Relaxed structures: TaNb2N3

In TaNb2N3, every Ta atom was replaced by V, Zr, Mo or Ru. Each began in the structure of TaNb2N3, and the atoms and the lattice relaxed within its symmetry.

TaNb2N3 (P-62m), relaxed in PBEsol (VASP):
{"group": "P-62m", "cell": {"a": 5.138, "c": 5.557}, "sites": [["N", "6i", 0, 0.6617, 0.2525], ["Nb", "1b", 0, 0, 0.5], ["Nb", "3f", 0, 0.3313, 0], ["Ta", "2d", "1/3", "2/3", 0.5]]}

TaNb2N3 (P-62m), relaxed in r2SCAN (VASP):
{"group": "P-62m", "cell": {"a": 5.16, "c": 5.633}, "sites": [["N", "6i", 0, 0.6609, 0.2528], ["Nb", "1b", 0, 0, 0.5], ["Nb", "3f", 0, 0.3314, 0], ["Ta", "2d", "1/3", "2/3", 0.5]]}

VNb2N3 (P-62m), relaxed in PBE (Quantum ESPRESSO):
{"group": "P-62m", "cell": {"a": 5.063, "c": 5.434}, "sites": [["N", "6i", 0, 0.6606, 0.2588], ["Nb", "1b", 0, 0, 0.5], ["Nb", "3f", 0, 0.333, 0], ["V", "2d", "1/3", "2/3", 0.5]]}

VNb2N3 (P-62m), relaxed in r2SCAN (VASP):
{"group": "P-62m", "cell": {"a": 5.071, "c": 5.485}, "sites": [["N", "6i", 0, 0.6594, 0.2605], ["Nb", "1b", 0, 0, 0.5], ["Nb", "3f", 0, 0.3328, 0], ["V", "2d", "1/3", "2/3", 0.5]]}

ZrNb2N3 (P-62m), relaxed in PBE (Quantum ESPRESSO):
{"group": "P-62m", "cell": {"a": 5.27, "c": 5.558}, "sites": [["N", "6i", 0, 0.6711, 0.2419], ["Nb", "1b", 0, 0, 0.5], ["Nb", "3f", 0, 0.3328, 0], ["Zr", "2d", "1/3", "2/3", 0.5]]}

ZrNb2N3 (P-62m), relaxed in r2SCAN (VASP):
{"group": "P-62m", "cell": {"a": 5.281, "c": 5.592}, "sites": [["N", "6i", 0, 0.6689, 0.2433], ["Nb", "1b", 0, 0, 0.5], ["Nb", "3f", 0, 0.3322, 0], ["Zr", "2d", "1/3", "2/3", 0.5]]}

MoNb2N3 (P-62m), relaxed in PBE (Quantum ESPRESSO):
{"group": "P-62m", "cell": {"a": 5.128, "c": 5.534}, "sites": [["Mo", "2d", "1/3", "2/3", 0.5], ["N", "6i", 0, 0.6642, 0.2544], ["Nb", "1b", 0, 0, 0.5], ["Nb", "3f", 0, 0.3326, 0]]}

MoNb2N3 (P-62m), relaxed in r2SCAN (VASP):
{"group": "P-62m", "cell": {"a": 5.129, "c": 5.592}, "sites": [["Mo", "2d", "1/3", "2/3", 0.5], ["N", "6i", 0, 0.6619, 0.2566], ["Nb", "1b", 0, 0, 0.5], ["Nb", "3f", 0, 0.3322, 0]]}

RuNb2N3 (P-62m), unstable to distortion according to a learned potential, relaxed in PBEsol (VASP):
{"group": "P-62m", "cell": {"a": 5.163, "c": 5.407}, "sites": [["N", "6i", 0, 0.6721, 0.2482], ["Nb", "1b", 0, 0, 0.5], ["Nb", "3f", 0, 0.3363, 0], ["Ru", "2d", "1/3", "2/3", 0.5]]}

RuNb2N3 (P-62m), unstable to distortion according to a learned potential, relaxed in r2SCAN (VASP):
{"group": "P-62m", "cell": {"a": 5.189, "c": 5.489}, "sites": [["N", "6i", 0, 0.6733, 0.2485], ["Nb", "1b", 0, 0, 0.5], ["Nb", "3f", 0, 0.3364, 0], ["Ru", "2d", "1/3", "2/3", 0.5]]}

ZrNb2N3 (P-62m), held on the lattice of TaNb2N3, relaxed in PBE (Quantum ESPRESSO):
{"group": "P-62m", "cell": {"a": 5.158, "c": 5.585}, "sites": [["N", "6i", 0, 0.6711, 0.2418], ["Nb", "1b", 0, 0, 0.5], ["Nb", "3f", 0, 0.3336, 0], ["Zr", "2d", "1/3", "2/3", 0.5]]}

ZrNb2N3 (P-62m), held on the lattice of TaNb2N3, relaxed in r2SCAN (VASP):
{"group": "P-62m", "cell": {"a": 5.16, "c": 5.633}, "sites": [["N", "6i", 0, 0.669, 0.2433], ["Nb", "1b", 0, 0, 0.5], ["Nb", "3f", 0, 0.333, 0], ["Zr", "2d", "1/3", "2/3", 0.5]]}
